Relaxed structures: Cd2OS

One point defect at a time was put into Cd2OS: O vacancy (site 1 of 2); S vacancy (site 1 of 2). The perfect cell has 32 atoms. Its lattice was held, and the atoms relaxed.

Cd2OS (Cm), relaxed in r2SCAN+D3(BJ)-ATM:
{"group": "Cm", "cell": {"a": 12.863, "b": 3.895, "c": 6.512, "beta": 103.21}, "sites": [["Cd", "2a", 0.0065, 0, 0.0222], ["Cd", "2a", 0.217, 0, 0.7091], ["Cd", "2a", 0.2405, 0.5, 0.1562], ["Cd", "2a", 0.4518, 0, 0.4325], ["O", "2a", 0.1767, 0, 0.0169], ["O", "2a", 0.4131, 0.5, 0.2683], ["S", "2a", 0.1529, 0.5, 0.4709], ["S", "2a", 0.4195, 0, 0.7978]]}

A neutral O vacancy (site 1 of 2) in Cd2OS (Cm), 32-atom cell, relaxed in HSE06:
31
Lattice="5.1167 -1.9401 6.4839 6.4259 5.8204 -0.0194 -1.3092 7.7605 6.5034" pbc="T T T"
Cd 2.825 1.916 1.006
O 5.019 5.825 1.619
Cd 5.312 3.874 2.683
Cd 5.29 7.755 2.738
S 1.386 1.931 3.123
Cd 1.874 3.879 4.658
Cd 8.293 5.817 4.661
S 4.387 3.872 5.049
Cd 1.671 7.766 5.035
S 4.37 -0.012 5.093
S 4.281 7.755 5.065
Cd 5.129 1.945 6.51
Cd 5.121 5.832 6.475
Cd -1.151 7.774 6.519
Cd 5.117 9.679 6.465
O 7.345 1.97 6.639
O 7.331 5.824 6.627
O 7.332 9.663 6.618
Cd 1.534 5.802 7.519
Cd 7.981 3.904 7.611
Cd 7.945 7.745 7.636
O 3.63 5.82 8.145
O 3.62 9.685 8.138
O 3.656 1.953 8.181
Cd 4.034 3.891 9.244
Cd 4.001 7.76 9.233
S 6.514 11.645 9.597
S 6.524 3.969 9.73
S 6.49 7.69 9.742
Cd 6.984 9.71 11.158
S 9.498 9.732 11.579

A neutral O vacancy (site 1 of 2) in Cd2OS (Cm), 32-atom cell, relaxed in PBEsol:
31
Lattice="5.0671 -1.932 6.3658 6.3953 5.7959 -0.044 -1.3283 7.7279 6.4098" pbc="T T T"
Cd 2.782 1.857 0.946
O 5.015 5.798 1.564
Cd 5.263 3.846 2.61
Cd 5.249 7.72 2.675
S 1.363 1.914 3.059
Cd 1.847 3.859 4.568
Cd 8.243 5.781 4.555
S 4.333 -0.029 5.02
S 4.343 3.855 4.953
Cd 1.635 7.728 4.98
S 4.221 7.719 4.968
Cd 5.067 9.635 6.342
Cd 5.086 1.938 6.394
Cd 5.075 5.808 6.361
Cd -1.091 7.741 6.449
O 7.291 1.954 6.522
O 7.272 5.8 6.51
O 7.269 9.631 6.494
Cd 1.473 5.835 7.354
Cd 7.927 3.883 7.475
Cd 7.872 7.721 7.502
O 3.61 1.95 8.05
O 3.564 5.807 8
O 3.554 9.63 7.99
Cd 3.963 3.888 9.087
Cd 3.941 7.729 9.09
S 6.437 11.593 9.403
S 6.447 3.966 9.558
S 6.419 7.651 9.59
Cd 6.925 9.683 10.96
S 9.418 9.711 11.382

A neutral O vacancy (site 1 of 2) in Cd2OS (Cm), 32-atom cell, relaxed in r2SCAN:
31
Lattice="5.074 -1.9496 6.3465 6.4404 5.8488 -0.0728 -1.3664 7.7984 6.4193" pbc="T T T"
Cd 2.818 1.882 0.914
O 5.029 5.852 1.557
Cd 5.264 3.885 2.591
Cd 5.253 7.791 2.654
S 1.355 1.935 3.026
Cd 8.271 5.838 4.505
Cd 1.841 3.894 4.551
S 4.338 -0.016 5.019
S 4.357 3.89 4.961
Cd 1.63 7.799 4.96
S 4.248 7.79 4.975
Cd 5.111 1.958 6.421
Cd 5.097 5.86 6.384
Cd 5.093 9.723 6.367
O 7.326 1.969 6.484
O 7.307 5.853 6.47
Cd -1.153 7.812 6.481
O 7.307 9.721 6.455
Cd 1.466 5.88 7.334
Cd 7.952 3.918 7.417
Cd 7.907 7.791 7.438
O 3.596 1.966 8.048
O 3.552 5.858 8.001
O 3.547 9.721 7.992
Cd 3.926 3.922 9.077
Cd 3.909 7.798 9.079
S 6.434 11.699 9.355
S 6.442 3.997 9.507
S 6.418 7.72 9.531
Cd 6.912 9.767 10.92
S 9.426 9.788 11.363

A neutral O vacancy (site 1 of 2) in Cd2OS (Cm), 32-atom cell, relaxed in r2SCAN+D3(BJ)-ATM:
31
Lattice="5.0402 -1.9474 6.2629 6.4309 5.8421 -0.0985 -1.3907 7.7895 6.3615" pbc="T T T"
Cd 2.807 1.853 0.873
O 5.02 5.844 1.524
Cd 5.229 3.877 2.546
Cd 5.227 7.781 2.61
S 1.339 1.933 2.974
Cd 8.24 5.828 4.416
Cd 1.822 3.892 4.49
S 4.331 3.884 4.906
Cd 1.611 7.787 4.887
S 4.22 7.781 4.916
S 4.309 -0.02 4.97
Cd 5.069 5.854 6.321
Cd 5.068 9.711 6.302
Cd 5.091 1.955 6.358
O 7.3 1.957 6.391
O 7.275 5.847 6.374
Cd -1.155 7.801 6.443
O 7.277 9.721 6.36
Cd 1.425 5.904 7.234
Cd 7.918 3.911 7.303
Cd 7.869 7.788 7.322
O 3.502 5.857 7.91
O 3.501 9.706 7.901
O 3.559 1.964 7.961
Cd 3.863 3.923 8.972
Cd 3.853 7.79 8.985
S 6.377 11.683 9.218
S 6.383 3.991 9.367
S 6.364 7.714 9.397
Cd 6.863 9.758 10.777
S 9.368 9.78 11.226

A neutral S vacancy (site 1 of 2) in Cd2OS (Cm), 32-atom cell, relaxed in HSE06:
31
Lattice="5.1167 -1.9401 6.4839 6.4259 5.8204 -0.0194 -1.3092 7.7605 6.5034" pbc="T T T"
Cd 2.763 1.962 1.183
O 4.933 5.826 1.661
Cd 5.427 3.944 2.712
Cd 5.373 7.723 2.772
S 7.922 4.019 3.303
S 1.47 1.808 3.373
Cd 1.813 7.748 4.747
Cd 1.92 3.853 4.753
Cd 8.804 5.816 4.958
S 4.443 3.658 5.069
S 4.353 7.762 5.128
Cd 4.947 -1.505 6.339
Cd 5.208 5.688 6.347
Cd 4.948 1.489 6.353
Cd 5.117 9.858 6.356
O 7.201 1.877 6.651
O 7.391 5.789 6.68
O 0.781 7.829 6.664
O 7.307 9.723 6.675
Cd 7.898 3.799 7.631
Cd 1.431 5.879 7.613
Cd 7.903 7.754 7.652
O 3.635 5.793 8.038
O 3.656 9.77 8.099
O 3.618 1.886 8.189
Cd 4.104 7.764 8.76
Cd 3.991 3.853 9.157
S 6.472 3.849 9.731
S 6.4 7.783 9.74
Cd 6.929 9.749 11.237
S 9.477 9.925 11.527

A neutral S vacancy (site 1 of 2) in Cd2OS (Cm), 32-atom cell, relaxed in PBEsol:
31
Lattice="5.0671 -1.932 6.3658 6.3953 5.7959 -0.044 -1.3283 7.7279 6.4098" pbc="T T T"
Cd 2.736 1.956 1.176
O 4.905 5.808 1.603
Cd 5.405 3.937 2.654
Cd 5.346 7.685 2.724
S 7.878 4.029 3.241
S 1.45 1.779 3.341
Cd 1.9 3.836 4.672
Cd 1.788 7.716 4.667
Cd 8.827 5.792 4.882
S 4.403 3.633 4.977
S 4.306 7.729 5.049
Cd 4.888 -1.473 6.199
Cd 4.888 1.455 6.214
Cd 5.176 5.656 6.227
Cd 5.072 9.827 6.236
O 7.111 1.862 6.522
O 7.346 5.761 6.552
O 0.721 7.807 6.562
O 7.248 9.68 6.559
Cd 7.822 3.773 7.482
Cd 1.378 5.863 7.496
Cd 7.831 7.718 7.513
O 3.58 5.755 7.883
O 3.58 1.863 8.044
O 3.603 9.749 7.96
Cd 4.042 7.732 8.574
Cd 3.929 3.831 8.995
S 6.394 3.831 9.556
S 6.326 7.752 9.565
Cd 6.852 9.711 11.034
S 9.381 9.893 11.313

A neutral S vacancy (site 1 of 2) in Cd2OS (Cm), 32-atom cell, relaxed in r2SCAN:
31
Lattice="5.074 -1.9496 6.3465 6.4404 5.8488 -0.0728 -1.3664 7.7984 6.4193" pbc="T T T"
Cd 2.754 1.977 1.158
O 4.93 5.865 1.578
Cd 5.415 3.981 2.625
Cd 5.348 7.755 2.699
S 7.914 4.055 3.197
S 1.436 1.803 3.332
Cd 1.891 3.88 4.666
Cd 1.774 7.79 4.657
Cd 8.869 5.842 4.841
S 4.417 3.679 4.975
S 4.315 7.8 5.05
Cd 4.908 -1.489 6.19
Cd 4.908 1.468 6.201
Cd 5.194 5.713 6.247
Cd 5.089 9.911 6.256
O 7.145 1.876 6.488
O 7.382 5.812 6.517
O 7.281 9.771 6.531
O 0.712 7.88 6.563
Cd 7.848 3.804 7.43
Cd 1.359 5.918 7.479
Cd 7.858 7.788 7.458
O 3.564 5.811 7.883
O 3.566 1.875 8.025
O 3.589 9.835 7.962
Cd 3.989 7.803 8.577
Cd 3.899 3.859 8.965
S 6.393 3.87 9.514
S 6.319 7.821 9.52
Cd 6.855 9.79 11.006
S 9.408 9.97 11.287

A neutral S vacancy (site 1 of 2) in Cd2OS (Cm), 32-atom cell, relaxed in r2SCAN+D3(BJ)-ATM:
31
Lattice="5.0402 -1.9474 6.2629 6.4309 5.8421 -0.0985 -1.3907 7.7895 6.3615" pbc="T T T"
Cd 2.744 1.976 1.143
O 4.918 5.862 1.526
Cd 5.393 3.987 2.581
Cd 5.324 7.744 2.652
S 7.886 4.055 3.136
S 1.415 1.797 3.299
Cd 1.867 3.882 4.608
Cd 1.758 7.78 4.599
Cd 8.868 5.836 4.759
S 4.387 3.686 4.916
S 4.289 7.791 4.989
Cd 4.879 -1.483 6.09
Cd 4.878 1.463 6.1
Cd 5.167 5.714 6.188
Cd 5.058 9.893 6.199
O 7.103 1.869 6.387
O 7.356 5.803 6.414
O 7.248 9.761 6.441
O 0.68 7.875 6.491
Cd 7.805 3.796 7.311
Cd 7.815 7.776 7.343
Cd 1.319 5.917 7.399
O 3.519 5.809 7.799
O 3.533 1.864 7.918
O 3.546 9.824 7.886
Cd 3.917 7.794 8.517
Cd 3.846 3.846 8.85
S 6.338 3.868 9.377
S 6.27 7.809 9.388
Cd 6.811 9.773 10.862
S 9.354 9.948 11.139
